Relaxed structures: NbP2

Films of NbP2 with (110) faces were cut to different thicknesses. Each has the bulk's composition, and bare surfaces. The in-plane lattice was held at the bulk's, and all atoms relaxed.

The (110) surface of NbP2 (C2/m), 6.0 Å film, relaxed in r2SCAN (VASP):
12
Lattice="4.7279 0.0038 0 -1.2957 6.7191 0 0 0 18.396" pbc="T T F"
P 3.004 5.748 6.606
Nb 0.505 4.913 7.231
P 3.985 2.743 7.343
P 1.853 2.874 7.865
Nb 0.455 0.72 8.291
P 1.502 6.613 8.82
P -0.72 5.102 9.576
Nb 1.623 4.276 10.105
P 0.225 2.122 10.531
P 2.821 2.257 11.053
Nb 1.573 0.084 11.165
P 2.506 5.971 11.79

The (110) surface of NbP2 (C2/m), 6.0 Å film, relaxed in PBEsol (GPAW):
12
Lattice="4.6989 -0.0003 0 -1.2935 6.6708 0 0 0 18.396" pbc="T T F"
P 2.941 5.632 6.67
Nb 0.51 4.859 7.251
P 3.982 2.712 7.416
P 1.839 2.843 7.943
Nb 0.474 0.68 8.277
P 1.512 6.567 8.824
P -0.745 5.061 9.572
Nb 1.587 4.278 10.119
P 0.221 2.114 10.453
P 2.778 2.245 10.98
Nb 1.551 0.099 11.145
P 2.525 5.997 11.726

The (110) surface of NbP2 (C2/m), 9.0 Å film, relaxed in r2SCAN (VASP):
18
Lattice="4.7279 0.0038 0 -1.2957 6.7191 0 0 0 21.3838" pbc="T T F"
P 2.912 5.716 6.59
Nb 0.461 4.885 7.219
P 3.945 2.742 7.305
P 1.833 2.889 7.939
Nb 0.465 0.703 8.229
P 1.52 6.589 8.793
P -0.745 5.143 9.51
Nb 1.597 4.311 10.184
P 0.239 2.103 10.306
P 2.964 2.319 11.078
Nb 1.605 0.112 11.199
P 2.651 5.998 11.873
P 0.386 4.552 12.59
Nb 2.737 3.72 13.154
P 1.369 1.533 13.445
P 3.986 1.684 14.078
Nb 1.446 6.256 14.165
P -1.006 5.425 14.794

The (110) surface of NbP2 (C2/m), 9.0 Å film, relaxed in PBEsol (GPAW):
18
Lattice="4.6989 -0.0003 0 -1.2935 6.6708 0 0 0 21.3838" pbc="T T F"
P 2.876 5.598 6.669
Nb 0.473 4.828 7.261
P 3.952 2.697 7.364
P 1.826 2.852 8.033
Nb 0.487 0.665 8.253
P 1.534 6.537 8.818
P -0.753 5.074 9.523
Nb 1.582 4.284 10.202
P 0.252 2.092 10.291
P 2.927 2.294 11.093
Nb 1.597 0.103 11.182
P 2.639 5.984 11.861
P 0.351 4.52 12.565
Nb 2.692 3.722 13.131
P 1.353 1.535 13.351
P 3.926 1.69 14.019
Nb 1.412 6.229 14.123
P -0.991 5.46 14.715

The (110) surface of NbP2 (C2/m), 12.0 Å film, relaxed in r2SCAN (VASP):
24
Lattice="4.7279 0.0038 0 -1.2957 6.7191 0 0 0 24.3717" pbc="T T F"
P 2.898 5.714 6.595
P 3.947 2.746 7.245
Nb 0.456 4.88 7.192
P 1.834 2.89 7.935
Nb 0.46 0.709 8.224
P 1.513 6.583 8.766
P -0.752 5.111 9.464
Nb 1.591 4.296 10.176
P 0.208 2.1 10.292
P 2.932 2.307 11.103
Nb 1.604 0.095 11.158
P 2.657 5.994 11.872
P 0.375 4.573 12.5
Nb 2.723 3.753 13.214
P 1.395 1.541 13.268
P 4.119 1.748 14.079
Nb 1.441 6.271 14.196
P -0.945 5.452 14.908
P 1.518 3.984 15.606
Nb 3.867 3.139 16.148
P 2.493 0.957 16.437
P 0.38 1.102 17.126
Nb 2.575 5.687 17.18
P 0.134 4.853 17.777

The (110) surface of NbP2 (C2/m), 12.0 Å film, relaxed in PBEsol (GPAW):
24
Lattice="4.6989 -0.0003 0 -1.2935 6.6708 0 0 0 24.3717" pbc="T T F"
P 2.896 5.589 6.686
Nb 0.492 4.814 7.258
P 3.965 2.69 7.354
P 1.837 2.843 8.052
Nb 0.492 0.657 8.268
P 1.54 6.522 8.824
P -0.745 5.037 9.505
Nb 1.591 4.263 10.216
P 0.243 2.082 10.306
P 2.913 2.278 11.126
Nb 1.605 0.084 11.168
P 2.655 5.97 11.877
P 0.348 4.517 12.495
P 1.384 1.538 13.245
Nb 2.692 3.732 13.203
P 4.054 1.734 14.066
Nb 1.412 6.224 14.155
P -0.951 5.45 14.867
P 1.463 3.965 15.547
Nb 3.805 3.159 16.104
P 2.46 0.973 16.32
P 0.332 1.126 17.018
Nb 2.511 5.673 17.113
P 0.108 4.898 17.686
